Relaxed structures from a DFT study of interstitial N in Al2O3 (R-3c)

They can include metastable forms, forms that only their symmetry keeps from distorting, and reference structures, such as a clean host or a free molecule. Many lattices were held, and may come from another functional.

A supercell with the defect (32 Al, 1 N and 48 O atoms, charge -3), relaxed in r2SCAN:
81
Lattice="-4.7539 -8.2341 0 -9.5079 0 0 -4.7539 -2.7447 -8.6536" pbc="T T T"
Al -7.13 -4.121 -8.517
Al -14.256 -8.239 -8.399
Al -9.492 -8.241 -8.41
Al -11.928 -3.988 -8.119
O -13.702 -4.369 -7.789
O -10.861 -2.527 -7.81
O -8.586 -9.602 -7.559
O -15.909 -8.336 -7.566
O -11.124 -8.326 -7.564
O -13.528 -6.795 -7.555
O -8.798 -6.748 -7.578
O -6.28 -5.545 -7.63
O -8.751 -4.243 -7.576
O -6.389 -2.616 -7.603
O -13.28 -9.562 -7.546
O -10.976 -5.478 -7.541
Al -4.729 -2.883 -6.809
Al -11.891 -6.868 -6.71
Al -7.14 -6.887 -6.742
Al -9.438 -2.715 -6.747
O -12.42 -3.278 -6.386
Al -14.292 -5.486 -6.279
Al -11.805 -9.609 -6.238
Al -9.486 -5.484 -6.244
Al -16.702 -9.712 -6.09
O -14.942 -9.731 -5.42
O -10.189 -9.646 -5.379
O -12.589 -8.142 -5.398
O -7.883 -8.082 -5.409
O -15.179 -6.892 -5.418
O -10.415 -6.847 -5.396
O -12.609 -5.659 -5.406
O -7.835 -5.596 -5.42
O -10.174 -4.003 -5.4
N -5.361 -3.96 -5.407
O -8.01 -2.731 -5.411
Al -11.96 -4.012 -4.753
Al -14.245 -8.25 -4.574
Al -7.019 -4.108 -4.619
Al -9.53 -8.196 -4.487
O -3.003 -2.227 -4.494
Al -11.9 -6.832 -4.072
Al -7.13 -6.85 -4.107
Al -9.439 -2.784 -4.075
Al -4.768 -2.708 -4.059
O -6.241 -8.261 -3.279
O -8.765 -6.93 -3.255
O -8.529 -4.162 -3.278
O -11.041 -8.178 -3.192
O -13.561 -6.982 -3.242
O -11.145 -5.398 -3.245
O -6.378 -5.4 -3.233
O -3.8 -4.14 -3.205
O -6.404 -2.836 -3.208
O -8.765 -1.249 -3.241
O -10.904 -2.955 -3.057
O -4.234 -1.132 -3.062
Al -2.463 -1.512 -2.719
Al -9.498 -5.483 -2.42
Al -4.739 -5.491 -2.402
Al -7.14 -1.373 -2.3
Al -11.854 -4.147 -1.968
Al -7.126 -4.121 -1.953
Al -14.299 -8.264 -1.918
Al -9.544 -8.218 -1.81
O -7.902 -2.694 -1.153
O -5.483 -6.753 -1.085
O -10.223 -6.692 -1.115
O -12.796 -5.499 -1.069
O -8.027 -5.488 -1.081
O -10.228 -4.285 -1.059
O -5.483 -4.238 -1.074
O -3.142 -2.643 -1.146
O -10.476 -1.369 -1.12
O -12.648 -8.333 -1.024
O -7.901 -8.298 -1.019
O -5.725 -1.388 -1.039
Al -9.536 -2.775 -0.343
Al -7.127 -6.857 -0.229
Al -11.848 -6.841 -0.203
Al -4.781 -2.73 -0.249

A supercell with the defect (64 Al, 1 N and 96 O atoms, charge -3), relaxed in r2SCAN:
161
Lattice="9.5079 -5.4894 -4.3268 0 10.9788 -4.3268 9.5079 5.4894 4.3268" pbc="T T T"
O 10.435 6.874 -7.552
Al 9.514 5.37 -6.792
O 11.336 4.967 -6.382
Al 9.467 2.757 -6.257
Al 7.171 6.865 -6.23
Al 11.797 6.766 -6.086
O 8.792 -1.493 -5.392
O 8.58 1.343 -5.407
O 6.398 2.626 -5.403
O 11.161 2.575 -5.408
O 13.569 4.234 -5.376
N 8.879 4.282 -5.395
O 6.212 5.506 -5.404
O 4.028 6.749 -5.397
O 13.561 6.746 -5.432
O 8.804 6.827 -5.387
O 6.402 8.356 -5.407
O 11.132 8.402 -5.397
O 13.345 9.601 -5.399
Al 11.776 4.227 -4.757
Al 9.521 -0.001 -4.562
Al 7.21 4.127 -4.618
Al 14.259 8.216 -4.566
Al 4.719 8.267 -4.572
O 11.248 6.016 -4.491
Al 9.469 8.276 -4.501
Al 9.526 -2.754 -4.068
Al 7.141 1.384 -4.086
Al 11.899 1.401 -4.078
Al 14.287 5.449 -4.067
Al 4.775 5.499 -4.084
Al 9.475 5.526 -4.056
Al 7.101 9.635 -4.085
Al 11.874 9.612 -4.087
Al 16.638 9.579 -4.086
Al 2.293 9.753 -3.763
O 0.533 9.369 -3.454
O 3.393 11.185 -3.512
O 5.683 4.126 -3.25
O 14.987 6.968 -3.251
O 12.77 8.196 -3.26
O 17.491 8.169 -3.278
O 17.355 11.098 -3.277
O 7.869 -2.85 -3.239
O 5.514 -1.256 -3.25
O 10.238 -1.255 -3.238
O 8.059 0.004 -3.238
O 12.813 0 -3.238
O 5.516 1.26 -3.229
O 10.241 1.26 -3.241
O 15.004 1.256 -3.228
O 12.645 2.809 -3.206
O 3.113 2.88 -3.243
O 7.865 2.858 -3.223
O 10.475 4.104 -3.208
O 15.231 4.086 -3.231
O 3.112 5.393 -3.246
O 7.835 5.417 -3.192
O 17.37 5.367 -3.233
O 5.468 6.992 -3.234
O 3.275 8.265 -3.228
O 7.975 8.314 -3.21
O 5.481 9.503 -3.231
O 10.229 9.544 -3.235
O 14.974 9.483 -3.246
O 7.862 11.109 -3.247
O 12.62 11.077 -3.234
O 15.19 12.351 -3.232
O 10 7.1 -3.063
O 12.859 5.297 -3.022
Al 11.758 6.711 -2.759
Al 7.138 -1.367 -2.393
Al 11.89 -1.392 -2.4
Al 14.272 2.735 -2.383
Al 4.769 2.755 -2.425
Al 9.529 2.763 -2.411
Al 16.619 6.849 -2.394
Al 2.361 6.861 -2.395
Al 7.124 6.904 -2.383
Al 4.783 11.02 -2.42
Al 9.508 10.998 -2.405
Al 14.276 10.972 -2.392
Al 4.748 0.014 -1.923
Al 9.52 0.012 -1.921
Al 14.261 -0.01 -1.918
Al 2.393 4.113 -1.921
Al 7.139 4.144 -1.938
Al 11.939 4.095 -1.948
Al 16.657 4.103 -1.908
Al 14.224 8.196 -1.906
Al 4.747 8.253 -1.912
Al 11.894 12.347 -1.924
Al 7.132 12.361 -1.935
Al 9.507 8.272 -1.82
O 3.88 -1.394 -1.151
O 8.58 -1.338 -1.07
O 6.402 -0.088 -1.071
O 11.17 -0.089 -1.083
O 15.905 -0.116 -1.079
O 8.793 1.497 -1.084
O 13.555 1.457 -1.058
O 4.055 1.552 -1.145
O 1.47 2.743 -1.075
O 10.98 2.746 -1.066
O 15.743 2.726 -1.072
O 6.233 2.775 -1.079
O 4.042 4.035 -1.087
O 8.792 4.024 -1.076
O 1.663 5.58 -1.069
O 6.397 5.612 -1.065
O 11.155 5.614 -1.133
O 15.913 5.584 -1.081
O 3.846 6.863 -1.079
O 6.391 8.132 -1.056
O 13.539 9.722 -1.086
O 6.233 10.983 -1.078
O 10.962 10.98 -1.076
O 8.771 12.22 -1.104
O 6.391 13.833 -1.095
O 11.145 13.789 -1.14
O 1.649 -0.108 -1.029
O 13.564 3.954 -1.021
O 8.556 6.891 -1.014
O 13.394 6.881 -1.001
O 11.143 8.172 -1.026
O 8.771 9.74 -1.049
Al 9.51 13.681 -0.323
Al 2.436 1.395 -0.22
Al 7.148 1.401 -0.245
Al 11.901 1.381 -0.232
Al 16.648 1.358 -0.23
Al 4.756 5.501 -0.232
Al 9.534 5.506 -0.24
Al 14.262 5.483 -0.229
Al 7.132 9.605 -0.217
Al 11.896 9.613 -0.23
Al 11.912 6.876 0.147
Al 4.761 2.758 0.229
Al 9.538 2.765 0.237
Al 14.273 2.744 0.265
Al 7.139 6.858 0.259
Al 9.511 10.967 0.26
O 5.726 1.414 1.08
O 10.43 1.367 1.066
O 7.887 2.649 1.074
O 12.624 2.613 1.086
O 3.121 2.67 1.067
O 5.492 4.235 1.083
O 10.261 4.24 1.089
O 8.061 5.492 1.089
O 12.803 5.49 1.086
O 10.262 6.746 1.082
O 7.883 8.338 1.103
O 10.43 9.613 1.109
O 10.227 12.421 1.085
Al 7.14 4.124 1.919
Al 9.536 8.218 1.936
Al 11.91 4.104 2.014
Al 9.533 5.477 2.409
O 8.554 4.099 3.194
O 8.794 6.964 3.25

A supercell with the defect (32 Al, 1 N and 48 O atoms, charge -3), relaxed in HSE06:
81
Lattice="-4.7509 -8.2288 0 -9.5018 0 0 -4.7509 -2.7429 -8.6486" pbc="T T T"
Al -7.121 -4.11 -8.502
Al -14.243 -8.225 -8.382
Al -9.482 -8.227 -8.394
Al -11.915 -3.976 -8.102
O -13.686 -4.358 -7.775
O -10.851 -2.516 -7.795
O -15.895 -8.323 -7.551
O -8.789 -6.734 -7.564
O -6.271 -5.531 -7.614
O -8.741 -4.232 -7.561
O -6.381 -2.605 -7.588
O -8.576 -9.587 -7.545
O -13.267 -9.546 -7.531
O -11.113 -8.312 -7.549
O -13.515 -6.782 -7.539
O -10.966 -5.465 -7.526
Al -4.722 -2.872 -6.796
Al -11.879 -6.856 -6.696
Al -7.131 -6.873 -6.73
Al -9.428 -2.705 -6.734
O -12.409 -3.266 -6.373
Al -14.279 -5.474 -6.265
Al -11.793 -9.594 -6.223
Al -9.477 -5.471 -6.229
Al -16.687 -9.697 -6.076
O -14.93 -9.717 -5.406
O -10.179 -9.631 -5.365
O -12.576 -8.128 -5.384
O -7.873 -8.069 -5.397
O -15.165 -6.879 -5.404
O -10.404 -6.834 -5.383
O -12.597 -5.646 -5.392
O -7.825 -5.584 -5.408
O -10.165 -3.991 -5.387
N -5.352 -3.948 -5.394
O -8.002 -2.721 -5.398
Al -11.95 -4 -4.741
Al -14.232 -8.236 -4.562
Al -7.01 -4.097 -4.609
Al -9.52 -8.183 -4.475
O -2.999 -2.219 -4.482
Al -11.887 -6.819 -4.057
Al -7.121 -6.837 -4.095
Al -9.429 -2.773 -4.061
Al -4.761 -2.699 -4.047
O -6.233 -8.247 -3.268
O -8.519 -4.151 -3.268
O -11.029 -8.164 -3.179
O -13.548 -6.969 -3.229
O -8.755 -6.917 -3.244
O -11.133 -5.385 -3.232
O -6.369 -5.387 -3.222
O -3.793 -4.13 -3.193
O -6.395 -2.825 -3.197
O -8.756 -1.239 -3.229
O -10.894 -2.943 -3.046
O -4.225 -1.122 -3.05
Al -2.457 -1.503 -2.71
Al -9.488 -5.471 -2.41
Al -4.732 -5.478 -2.391
Al -7.131 -1.364 -2.289
Al -11.843 -4.136 -1.956
Al -14.285 -8.25 -1.905
Al -7.117 -4.11 -1.942
Al -9.532 -8.206 -1.796
O -10.212 -6.679 -1.104
O -5.475 -6.74 -1.075
O -12.783 -5.487 -1.058
O -8.018 -5.476 -1.07
O -5.475 -4.227 -1.064
O -7.892 -2.684 -1.144
O -3.135 -2.632 -1.136
O -10.465 -1.359 -1.109
O -12.635 -8.32 -1.013
O -7.891 -8.284 -1.006
O -10.217 -4.273 -1.048
O -5.717 -1.379 -1.027
Al -9.524 -2.764 -0.335
Al -11.836 -6.828 -0.194
Al -7.119 -6.844 -0.22
Al -4.774 -2.72 -0.24

A supercell with the defect (32 Al, 1 N and 48 O atoms, charge -3), relaxed in PBEsol:
81
Lattice="-4.7727 -8.2666 0 -9.5455 0 0 -4.7727 -2.7555 -8.6721" pbc="T T T"
Al -7.153 -4.13 -8.519
Al -14.309 -8.265 -8.403
Al -9.526 -8.264 -8.416
Al -11.972 -4 -8.134
O -13.756 -4.375 -7.797
O -10.901 -2.526 -7.82
O -13.327 -9.593 -7.554
O -8.614 -9.631 -7.566
O -15.97 -8.365 -7.568
O -11.167 -8.353 -7.571
O -13.58 -6.81 -7.562
O -8.83 -6.764 -7.584
O -6.298 -5.558 -7.637
O -8.782 -4.253 -7.582
O -6.412 -2.616 -7.61
O -11.013 -5.493 -7.548
Al -4.743 -2.88 -6.81
Al -9.473 -2.721 -6.753
Al -11.934 -6.887 -6.718
Al -7.164 -6.905 -6.747
O -12.464 -3.285 -6.39
Al -14.343 -5.496 -6.28
Al -11.848 -9.64 -6.24
Al -9.521 -5.498 -6.243
Al -16.759 -9.742 -6.096
O -14.994 -9.763 -5.421
O -10.222 -9.68 -5.385
O -12.633 -8.165 -5.4
O -7.909 -8.105 -5.411
O -15.236 -6.91 -5.42
O -10.454 -6.868 -5.397
O -12.654 -5.674 -5.408
O -7.861 -5.611 -5.421
O -10.208 -4.008 -5.402
N -5.377 -3.966 -5.406
O -8.04 -2.734 -5.412
Al -12 -4.02 -4.747
Al -14.298 -8.273 -4.577
Al -7.042 -4.115 -4.622
Al -9.562 -8.223 -4.49
O -3.007 -2.224 -4.491
Al -11.942 -6.851 -4.07
Al -7.154 -6.868 -4.103
Al -9.474 -2.783 -4.071
Al -4.779 -2.712 -4.055
O -6.257 -8.282 -3.275
O -8.557 -4.169 -3.276
O -11.078 -8.202 -3.189
O -13.61 -7.002 -3.239
O -8.797 -6.952 -3.25
O -11.187 -5.405 -3.247
O -6.401 -5.41 -3.229
O -3.81 -4.147 -3.202
O -6.426 -2.838 -3.205
O -8.796 -1.243 -3.238
O -4.251 -1.13 -3.057
O -10.942 -2.959 -3.049
Al -2.467 -1.503 -2.703
Al -9.533 -5.494 -2.42
Al -4.754 -5.504 -2.401
Al -7.164 -1.369 -2.3
Al -11.899 -4.153 -1.958
Al -14.351 -8.287 -1.91
Al -7.15 -4.128 -1.944
Al -9.58 -8.24 -1.801
O -5.499 -6.769 -1.078
O -10.262 -6.706 -1.11
O -12.844 -5.512 -1.062
O -8.058 -5.501 -1.073
O -10.266 -4.297 -1.05
O -5.5 -4.248 -1.067
O -7.926 -2.692 -1.14
O -3.15 -2.644 -1.136
O -10.519 -1.367 -1.116
O -12.693 -8.359 -1.018
O -7.924 -8.328 -1.018
O -5.748 -1.384 -1.028
Al -9.572 -2.78 -0.336
Al -11.894 -6.861 -0.197
Al -7.152 -6.876 -0.225
Al -4.796 -2.732 -0.241
